Relaxed structures: BaCeO3

Films of BaCeO3 with (001) faces were cut to different thicknesses. Each has the bulk's composition, and bare surfaces. The in-plane lattice was held at the bulk's, and all atoms relaxed.

BaCeO3 (Pnma), relaxed in r2SCAN (VASP):
{"group": "Pnma", "cell": {"a": 6.234, "b": 8.794, "c": 6.247}, "sites": [["Ba", "4c", 0.0227, 0.25, 0.5073], ["Ce", "4a", 0, 0, 0], ["O", "4c", 0.0172, 0.75, 0.9212], ["O", "8d", 0.2213, 0.5427, 0.2778]]}

BaCeO3 (Pnma), relaxed in PBEsol (VASP):
{"group": "Pnma", "cell": {"a": 6.192, "b": 8.726, "c": 6.197}, "sites": [["Ba", "4c", 0.0261, 0.25, 0.5085], ["Ce", "4a", 0, 0, 0], ["O", "4c", 0.0203, 0.75, 0.917], ["O", "8d", 0.2195, 0.5454, 0.2793]]}

The (001) surface of BaCeO3 (Pnma), 6.2 Å film, relaxed in r2SCAN (VASP):
20
Lattice="6.2345 0 0 0 8.7941 0 0 0 18.8321" pbc="T T F"
O 1.202 4.459 6.964
O 1.202 8.733 6.964
O 3.386 2.199 7.412
Ba 6.122 2.199 7.431
Ba 6.201 6.596 7.899
Ce 2.969 0.069 7.965
Ce 2.969 4.328 7.965
O 3.283 6.596 8.161
O 5.036 0.207 8.93
O 5.036 4.19 8.93
O 1.919 0.207 9.902
O 1.919 4.19 9.902
O 0.166 6.596 10.671
Ce 6.086 0.069 10.867
Ce 6.086 4.328 10.867
Ba 3.084 6.596 10.933
O 0.269 2.199 11.42
Ba 3.005 2.199 11.401
O 4.319 4.459 11.868
O 4.319 8.733 11.868

The (001) surface of BaCeO3 (Pnma), 6.2 Å film, relaxed in PBEsol (VASP):
20
Lattice="6.1923 0 0 0 8.7261 0 0 0 18.8321" pbc="T T F"
O 1.181 4.425 6.99
O 1.181 8.664 6.99
O 3.382 2.182 7.409
Ba 6.067 2.182 7.429
Ba 6.153 6.545 7.915
Ce 2.953 0.072 7.979
Ce 2.953 4.291 7.979
O 3.264 6.545 8.189
O 5.009 0.214 8.922
O 5.009 4.149 8.922
O 1.913 0.214 9.91
O 1.913 4.149 9.91
O 0.168 6.545 10.643
Ce 6.049 0.072 10.853
Ce 6.049 4.291 10.853
Ba 3.057 6.545 10.917
O 0.286 2.182 11.423
Ba 2.971 2.182 11.403
O 4.277 4.425 11.842
O 4.277 8.664 11.842

The (001) surface of BaCeO3 (Pnma), 9.3 Å film, relaxed in r2SCAN (VASP):
30
Lattice="6.2345 0 0 0 8.7941 0 0 0 21.9303" pbc="T T F"
O 1.198 0.071 6.921
O 1.198 4.326 6.921
O 3.606 2.199 7.601
Ce 3.001 0.066 7.847
Ce 3.001 4.331 7.847
Ba 0.132 6.596 7.847
Ba 0.003 2.199 7.985
O 2.861 6.596 8.031
O 4.906 4.549 9.114
O 4.906 8.642 9.114
O 1.832 0.377 9.711
O 1.832 4.02 9.711
O 0.401 6.596 10.795
Ba 3.137 6.596 10.758
Ce 0 0 10.965
Ce 0 4.397 10.965
O 5.833 2.199 11.135
Ba 3.097 2.199 11.173
O 4.403 4.774 12.22
O 4.403 8.417 12.22
O 1.329 0.152 12.817
O 1.329 4.245 12.817
O 3.374 2.199 13.899
Ba 6.231 6.596 13.945
Ba 6.102 2.199 14.083
Ce 3.234 4.463 14.084
Ce 3.234 8.729 14.084
O 2.628 6.596 14.329
O 5.036 4.468 15.009
O 5.036 8.723 15.009

The (001) surface of BaCeO3 (Pnma), 9.3 Å film, relaxed in PBEsol (VASP):
30
Lattice="6.1923 0 0 0 8.7261 0 0 0 21.9303" pbc="T T F"
O 1.178 0.081 6.96
O 1.178 4.282 6.96
O 3.612 2.182 7.632
Ce 2.987 0.067 7.87
Ce 2.987 4.296 7.87
Ba 0.146 6.545 7.864
Ba 0.011 2.182 8.03
O 2.792 6.545 8.062
O 4.87 4.546 9.126
O 4.87 8.543 9.126
O 1.822 0.394 9.722
O 1.822 3.969 9.722
Ba 3.125 6.545 10.744
O 0.431 6.545 10.81
Ce 0 0 10.965
Ce 0 4.363 10.965
O 5.761 2.182 11.12
Ba 3.068 2.182 11.186
O 4.371 4.757 12.208
O 4.371 8.332 12.208
O 1.322 0.183 12.805
O 1.322 4.18 12.805
O 3.4 2.182 13.868
Ba 6.182 6.545 13.901
Ba 6.046 2.182 14.067
Ce 3.206 4.43 14.06
Ce 3.206 8.659 14.06
O 2.58 6.545 14.298
O 5.014 4.444 14.97
O 5.014 8.645 14.97

The (001) surface of BaCeO3 (Pnma), 12.4 Å film, relaxed in r2SCAN (VASP):
40
Lattice="6.2345 0 0 0 8.7941 0 0 0 25.0285" pbc="T T F"
O 1.13 4.434 6.958
O 1.13 8.758 6.958
O 3.484 2.199 7.442
Ce 2.961 0.054 7.841
Ba 6.176 2.199 7.845
Ce 2.961 4.343 7.841
Ba 6.122 6.596 7.817
O 3.267 6.596 7.976
O 4.858 0.151 9.17
O 4.858 4.246 9.17
O 1.873 0.351 9.725
O 1.873 4.046 9.725
O 0.236 6.596 10.428
Ce 0.012 4.422 10.947
Ba 3.04 6.596 10.898
Ce 0.012 8.769 10.947
Ba 3.292 2.199 10.974
O 6.091 2.199 11.343
O 4.485 4.771 12.306
O 4.485 8.42 12.306
O 1.368 4.771 12.723
O 1.368 8.42 12.723
O 2.974 2.199 13.685
Ba 0.175 2.199 14.054
Ce 3.13 4.422 14.082
Ba 6.157 6.596 14.131
Ce 3.13 8.769 14.082
O 3.353 6.596 14.601
O 4.99 0.351 15.304
O 4.99 4.046 15.304
O 1.741 0.151 15.859
O 1.741 4.246 15.859
O 0.15 6.596 17.053
Ce 6.078 0.054 17.187
Ba 3.058 2.199 17.184
Ce 6.078 4.343 17.187
Ba 3.004 6.596 17.211
O 0.367 2.199 17.586
O 4.247 4.434 18.071
O 4.247 8.758 18.071

The (001) surface of BaCeO3 (Pnma), 12.4 Å film, relaxed in PBEsol (VASP):
40
Lattice="6.1923 0 0 0 8.7261 0 0 0 25.0285" pbc="T T F"
O 1.102 4.403 7.015
O 1.102 8.686 7.015
O 3.476 2.182 7.465
Ba 6.066 6.545 7.848
Ce 2.941 0.055 7.882
Ba 6.123 2.182 7.876
Ce 2.941 4.308 7.882
O 3.252 6.545 8.029
O 4.821 0.17 9.2
O 4.821 4.194 9.2
O 1.869 0.37 9.758
O 1.869 3.993 9.758
O 0.253 6.545 10.408
Ba 3.005 6.545 10.917
Ba 3.291 2.182 10.978
Ce 0.017 4.389 10.961
Ce 0.017 8.7 10.961
O 6.04 2.182 11.386
O 4.459 4.771 12.31
O 4.459 8.318 12.31
O 1.363 4.771 12.718
O 1.363 8.318 12.718
O 2.944 2.182 13.643
Ba 0.195 2.182 14.051
Ce 3.113 4.389 14.068
Ba 6.101 6.545 14.112
Ce 3.113 8.7 14.068
O 3.35 6.545 14.621
O 4.965 0.37 15.27
O 4.965 3.993 15.27
O 1.725 0.17 15.829
O 1.725 4.194 15.829
O 0.155 6.545 16.999
Ce 6.037 0.055 17.147
Ce 6.037 4.308 17.147
Ba 3.027 2.182 17.152
Ba 2.969 6.545 17.181
O 0.38 2.182 17.563
O 4.198 4.403 18.014
O 4.198 8.686 18.014
